Computed properties of Ge7Sn3 (Imm2)

Ge7Sn3 was modelled from Ge7Si3 (Imm2; itself made from Ge by substitution) by replacing Si by Sn.

How was it computed?
We optimised the atoms and lattice with plane-wave PBEsol in GPAW, keeping the symmetry. For comparison we relaxed it with the machine-learned potential SevenNet-l3i5.

Computing times, on virtual CPUs of a shared server
Method | k-points | One run
PBEsol (GPAW) | 8×8×8 | 12 min on 8 CPUs
r2SCAN (VASP) | 8×8×8 | not given
SevenNet-l3i5 | n/a | under 1 s on 1 CPU
One run is the wall time to compute the 10-atom cell from scratch, at fixed geometry with those k-points, plus any analysis of its bands, orbitals and charges, which differs between methods.

The density of states is a broadened average over interpolated bands, and can be 20% or more from the value at the Fermi level itself. The orbitals' densities at the program's own Fermi level add up to more than the PBEsol density of states. Two such values in three are over 10% too low, and some by half.

Where are the atoms?
The crystal is orthorhombic (Imm2). Its primitive cell in JSON:
{"lattice_angstrom": [[4.1987, 0.0, 0.0], [0.0, 0.0, 5.9496], [2.0993, -10.4979, 2.9748]], "species": ["Sn", "Sn", "Sn", "Ge", "Ge", "Ge", "Ge", "Ge", "Ge", "Ge"], "fractional": [[0.8032, 0.7945, 0.3937], [0.1968, 0.1882, 0.6063], [0.5, 0.7653, 0.0], [0.3032, 0.5311, 0.3935], [0.6968, 0.9246, 0.6065], [0.6001, 0.5945, 0.7997], [0.0971, 0.3609, 0.8058], [0.0, 0.03, 0.0], [0.3999, 0.3942, 0.2003], [0.9029, 0.1667, 0.1942]]}

What does the calculation predict?
Property | Method and value
Formation energy (eV/atom) | PBEsol gives 0.029, SevenNet-l3i5 gives 0.018
Volume per atom (Å³) | PBEsol gives 26.22, SevenNet-l3i5 gives 26.95
Bulk modulus (GPa) | SevenNet-l3i5 gives 54
Density of states at E_F (states/eV per atom) | PBEsol gives 0.05

It has no band gap in PBEsol, and the states at the Fermi level are mainly Ge p and Sn p.

What is known of its stability?
At 0 K, SevenNet-l3i5 finds no imaginary vibration in a supercell of 80 atoms. In PBEsol it is unstable against its elements.